Relaxed structures: Ag2ClBr

In Ag2ClBr, every Cl atom was replaced by H, F or I. Each began in the structure of Ag2ClBr, and the atoms and the lattice relaxed within its symmetry.

Ag2ClBr (P4/nmm), relaxed in PBE (Quantum ESPRESSO):
{"group": "P4/nmm", "origin": 2, "cell": {"a": 4.075, "c": 11.357}, "sites": [["Ag", "2c", 0.25, 0.25, 0.1188], ["Ag", "2c", 0.25, 0.25, 0.6331], ["Br", "2c", 0.25, 0.25, 0.3697], ["Cl", "2c", 0.25, 0.25, 0.8805]]}

Ag2IBr (P4/nmm), relaxed in PBE (Quantum ESPRESSO):
{"group": "P4/nmm", "origin": 2, "cell": {"a": 4.278, "c": 11.872}, "sites": [["Ag", "2c", 0.25, 0.25, 0.134], ["Ag", "2c", 0.25, 0.25, 0.6187], ["Br", "2c", 0.25, 0.25, 0.3823], ["I", "2c", 0.25, 0.25, 0.8674]]}
